Relaxed structures: Bi3SbSe3Te3

In Bi3SbSe3Te3, one Bi atom in 12 (site 1 of 3) was replaced by As or Sn. All runs used one cell of 40 atoms, in which the atoms and the lattice relaxed.

Bi3SbSe3Te3 (Cm), relaxed in r2SCAN+D3(BJ):
{"group": "Cm", "cell": {"a": 7.34, "b": 4.237, "c": 20.332, "beta": 96.91}, "sites": [["Bi", "2a", 0.1989, 0.5, 0.0968], ["Bi", "2a", 0.2008, 0, 0.6029], ["Bi", "2a", 0.3036, 0, 0.91], ["Sb", "2a", 0.2996, 0.5, 0.3992], ["Se", "2a", 0.0018, 0, 0.005], ["Se", "2a", 0.3907, 0, 0.1718], ["Se", "2a", 0.3924, 0.5, 0.6777], ["Te", "2a", 0.1048, 0, 0.315], ["Te", "2a", 0.1076, 0.5, 0.822], ["Te", "2a", 0.4998, 0, 0.4996]]}

Bi3SbSe3Te3 (Cm), relaxed in rVV10:
{"group": "Cm", "cell": {"a": 7.511, "b": 4.332, "c": 20.143, "beta": 97.13}, "sites": [["Bi", "2a", 0.1972, 0.5, 0.0924], ["Bi", "2a", 0.2984, 0.5, 0.3942], ["Bi", "2a", 0.3004, 0, 0.9013], ["Sb", "2a", 0.2012, 0, 0.604], ["Se", "2a", 0.1059, 0, 0.3171], ["Se", "2a", 0.1079, 0.5, 0.8238], ["Se", "2a", 0.4983, 0.5, 0.9948], ["Te", "2a", 0.394, 0, 0.1824], ["Te", "2a", 0.3968, 0.5, 0.6903], ["Te", "2a", 0.5, 0, 0.4996]]}

As substituting for Bi (site 1 of 3) in Bi3SbSe3Te3 (Cm), 1 in 12, relaxed in r2SCAN+D3(BJ):
40
Lattice="8.441 0 0 -4.2205 7.3138 0.0005 0 4.8774 20.1548" pbc="T T T"
Bi 2.145 1.237 1.751
Bi 6.296 1.237 1.751
Bi 4.221 4.833 1.752
As 0 4.874 2.133
Te 0 2.575 3.547
Te -1.99 6.025 3.549
Te 1.99 6.025 3.549
Te 4.221 2.436 3.573
Se 4.221 7.316 6.418
Se 2.112 3.658 6.474
Se 6.329 3.658 6.474
Se 0 7.318 6.474
Bi 0 4.879 7.999
Bi 4.221 4.881 7.975
Bi -2.112 8.535 7.975
Bi 2.112 8.535 7.975
Te 4.221 2.44 10.057
Te -2.113 6.099 10.073
Te 2.113 6.099 10.073
Te -4.221 9.75 10.073
Sb 2.108 3.66 12.104
Sb 6.333 3.66 12.104
Sb 0 7.313 12.105
Sb 4.221 7.316 12.108
Te 0 4.878 13.811
Te 4.221 4.878 13.811
Te -2.11 8.535 13.812
Te 2.11 8.535 13.812
Se 2.096 6.087 16.71
Se 6.345 6.087 16.71
Se 0 9.751 16.687
Se 4.221 9.768 16.709
Bi 0 7.303 18.2
Bi -2.12 10.976 18.2
Bi 2.12 10.976 18.2
Bi 4.221 7.314 18.329
Se 0 4.875 20.058
Se 4.221 4.891 20.099
Se 2.124 8.526 20.1
Se 6.317 8.526 20.1

As substituting for Bi (site 1 of 3) in Bi3SbSe3Te3 (Cm), 1 in 12, relaxed in rVV10:
40
Lattice="8.6306 0 0 -4.3153 7.4819 0.0006 0 4.9896 19.9485" pbc="T T T"
Bi 2.186 1.261 1.792
Bi 6.445 1.261 1.792
Bi 4.315 4.953 1.792
As 0 4.985 2.109
Te 4.315 2.492 3.63
Te 0 2.628 3.589
Te -2.041 6.167 3.59
Te 2.041 6.167 3.59
Se 4.315 7.484 6.227
Se 2.157 3.744 6.306
Se 6.473 3.744 6.306
Se 0 7.484 6.306
Bi 4.315 4.994 7.831
Bi -2.16 8.731 7.831
Bi 2.16 8.731 7.831
Bi 0 4.992 7.87
Te 4.315 2.496 9.933
Te 0 2.49 9.955
Te -2.163 6.24 9.956
Te 2.163 6.24 9.956
Sb 2.154 3.743 12.047
Sb 6.476 3.743 12.047
Sb 0 7.479 12.047
Sb 4.315 7.483 12.055
Te 0 4.99 13.781
Te 4.315 4.99 13.779
Te -2.157 8.731 13.781
Te 2.157 8.731 13.781
Se 0 9.975 16.429
Se 2.154 6.234 16.454
Se 6.476 6.234 16.454
Se 4.315 9.98 16.453
Bi 0 7.478 17.983
Bi -2.161 11.226 17.983
Bi 2.161 11.226 17.983
Bi 4.315 7.483 18.099
Se 0 4.988 19.85
Se 4.315 4.982 19.892
Se -2.152 8.734 19.893
Se 2.152 8.734 19.893

Sn substituting for Bi (site 1 of 3) in Bi3SbSe3Te3 (Cm), 1 in 12, relaxed in r2SCAN+D3(BJ):
40
Lattice="8.4606 0 0 -4.2303 7.3135 0.007 0 4.894 20.0859" pbc="T T T"
Bi 2.108 1.193 1.828
Bi 6.353 1.193 1.828
Sn 0 4.857 1.781
Bi 4.23 4.857 1.823
Te 4.23 2.416 3.589
Te 0 2.47 3.554
Te -2.076 6.046 3.556
Te 2.076 6.046 3.556
Se 4.23 7.347 6.427
Se 2.117 3.687 6.459
Se 6.344 3.687 6.459
Se 0 7.345 6.461
Bi 0 4.906 7.991
Bi 4.23 4.91 7.964
Bi -2.118 8.56 7.969
Bi 2.118 8.56 7.969
Te 0 2.462 10.066
Te 4.23 2.462 10.058
Te -2.115 6.118 10.069
Te 2.115 6.118 10.069
Sb 2.114 3.675 12.1
Sb 6.346 3.675 12.1
Sb 0 7.331 12.103
Sb 4.23 7.332 12.111
Te 0 4.891 13.813
Te 4.23 4.889 13.808
Te -2.114 8.548 13.811
Te 2.114 8.548 13.811
Se 2.109 6.111 16.604
Se 6.352 6.111 16.604
Se 0 9.767 16.597
Se 4.23 9.758 16.607
Bi 0 7.319 18.126
Bi -2.12 10.976 18.131
Bi 2.12 10.976 18.131
Bi 4.23 7.316 18.195
Se 0 4.883 19.971
Se 4.23 4.867 19.968
Se -2.11 8.55 19.975
Se 2.11 8.55 19.975

Sn substituting for Bi (site 1 of 3) in Bi3SbSe3Te3 (Cm), 1 in 12, relaxed in rVV10:
40
Lattice="8.6521 0 0 -4.3261 7.4779 0.0068 0 5.0035 19.9691" pbc="T T T"
Sn 0 4.976 1.835
Bi 2.155 1.231 1.867
Bi 6.497 1.231 1.867
Bi 4.326 4.979 1.867
Te 0 2.519 3.627
Te -2.136 6.2 3.631
Te 2.136 6.2 3.631
Te 4.326 2.481 3.653
Se 2.164 3.762 6.324
Se 6.488 3.762 6.324
Se 0 7.5 6.324
Se 4.326 7.503 6.294
Bi 0 5.007 7.891
Bi 4.326 5.011 7.865
Bi -2.166 8.742 7.869
Bi 2.166 8.742 7.869
Te 0 2.509 9.99
Te 4.326 2.507 9.982
Te -2.163 6.246 9.992
Te 2.163 6.246 9.992
Sb 2.162 3.745 12.086
Sb 6.49 3.745 12.086
Sb 0 7.485 12.089
Sb 4.326 7.484 12.097
Te 0 4.991 13.822
Te 4.326 4.99 13.819
Te -2.162 8.73 13.823
Te 2.162 8.73 13.823
Se 2.146 6.247 16.422
Se 6.506 6.247 16.422
Se 0 9.994 16.427
Se 4.326 10.002 16.427
Bi 0 7.492 17.99
Bi -2.17 11.233 17.994
Bi 2.17 11.233 17.994
Bi 4.326 7.49 18.053
Se 4.326 5.009 19.835
Se -2.176 8.738 19.84
Se 2.176 8.738 19.84
Se 0 5.002 19.857
